Trigonal Cs4RhPtF12 from first principles

Cs4RhPtF12 was derived from Cs4IrPtF12 (P-3m1; itself made from Cs2IrF6 by substitution) by replacing Ir by Rh.

The geometry is from PBE (420 eV cutoff) under symmetry constraints. Single-point runs followed with the hybrid HSE06+D3(BJ) and r2SCAN. Values from the machine-learned potential SevenNet-l3i5 follow a separate relaxation.

Computing times, on virtual CPUs of a shared Intel Xeon (Granite Rapids) server
Method | k-points | One run
PBE | 6×6×3 | 2.2 min on 2 CPUs
r2SCAN | 6×6×3 | 2 min on 4 CPUs
HSE06+D3(BJ) | 3×3×2 | 3.9 min on 4 CPUs
SevenNet-l3i5 | n/a | under 1 s on 1 CPU
One run is the wall time to compute the 18-atom cell from scratch, at fixed geometry with those k-points, plus any analysis of its bands, orbitals and charges, which differs between methods.

Spin-orbit coupling is left out of the properties listed below, though the crystal holds Pt. The spins were started parallel, and another order may lie lower.

data_Cs4RhPtF12
_symmetry_space_group_name_H-M 'P-3m1'
_symmetry_Int_Tables_number 164
_cell_length_a 6.33
_cell_length_b 6.33
_cell_length_c 10.519
_cell_angle_alpha 90
_cell_angle_beta 90
_cell_angle_gamma 120
loop_
_atom_site_label
_atom_site_fract_x
_atom_site_fract_y
_atom_site_fract_z
F1 0.2945 0.1473 0.103
F2 0.15 0.3001 0.3968
Cs1 0.3333 0.6667 0.1433
Cs2 0.6667 0.3333 0.3552
Rh1 0 0 0
Pt1 0 0 0.5

Pt has 6 F at 1.97 Å; Rh has 6 F at 1.94 Å.

Property | PBE | HSE06+D3(BJ) | SevenNet-l3i5 | r2SCAN
Band gap (eV) | 0.00 | 2.39 | n/a | 0.55
Formation energy (eV/atom) | −2.208 | n/a | −2.243 | n/a
Spin moment per atom (μB) | 0.06 | 0.06 | n/a | 0.06
Volume per atom (Å³) | 20.28 | n/a | 20.11 | n/a
Bulk modulus (GPa) | 15 | n/a | 17 | n/a
Shear modulus (GPa) | 6 | n/a | 7 | n/a

It has no band gap in PBE.

At 0 K, SevenNet-l3i5 finds no imaginary vibration in a supercell of 72 atoms.